Computed properties of HfZrSiGe (Pmn21)

The starting structure is that of ZrSi (Pnma), with half of the Zr replaced by Hf and half of the Si replaced by Ge in one ordered arrangement.

How was it computed?
The geometry is from PBEsol (GPAW, 550 eV cutoff) under symmetry constraints. Values from the machine-learned potential PET-MAD-S 1.6 follow a separate relaxation.

Computing times, on virtual CPUs of a shared server
Method | k-points | One run
PBEsol (GPAW) | 10×5×7 | 4.6 min on 2 CPUs
PET-MAD-S 1.6 | n/a | under 1 s on 1 CPU
One run is the wall time to compute the 8-atom cell from scratch, at fixed geometry with those k-points, plus any analysis of its bands, orbitals and charges, which differs between methods.

The density of states is a broadened average over interpolated bands, and can be 20% or more from the value at the Fermi level itself.

Where are the atoms?
data_HfZrSiGe
_symmetry_space_group_name_H-M 'Pmn21'
_symmetry_Int_Tables_number 31
_cell_length_a 3.825
_cell_length_b 6.942
_cell_length_c 5.289
_cell_angle_alpha 90
_cell_angle_beta 90
_cell_angle_gamma 90
loop_
_atom_site_label
_atom_site_fract_x
_atom_site_fract_y
_atom_site_fract_z
Si1 0 0.7028 0.6483
Ge1 0 0.2059 0.854
Zr1 0 0.0771 0.3702
Hf1 0 0.5706 0.1275

What is known of its stability?
At 0 K, PET-MAD-S 1.6 finds no imaginary vibration in a supercell of 32 atoms.

What does the calculation predict?
Method | Formation energy (eV/atom) | Volume per atom (Å³) | Bulk modulus (GPa) | Density of states at E_F (states/eV per atom)
PBEsol | −0.884 | 17.56 | n/a | 0.22
PET-MAD-S 1.6 | −0.844 | 17.85 | 128 | n/a

It has no band gap in PBEsol, and the states at the Fermi level are mainly Zr d and Hf d.